Relaxed structures: In4GaSb5

In In4GaSb5, every Sb atom was replaced by P or As. Each began in the structure of In4GaSb5, and the atoms and the lattice relaxed within its symmetry.

In4GaAs5 (R3m), held on the lattice of In4GaSb5, relaxed in PBEsol:
{"group": "R3m", "cell": {"a": 4.555, "c": 55.81}, "sites": [["As", "3a", 0, 0, 0.0499], ["As", "3a", 0, 0, 0.2476], ["As", "3a", 0, 0, 0.4511], ["As", "3a", 0, 0, 0.6487], ["As", "3a", 0, 0, 0.8525], ["Ga", "3a", 0, 0, 0.2007], ["In", "3a", 0, 0, 0.4005], ["In", "3a", 0, 0, 0.5981], ["In", "3a", 0, 0, 0.8017], ["In", "3a", 0, 0, 0.9993]]}
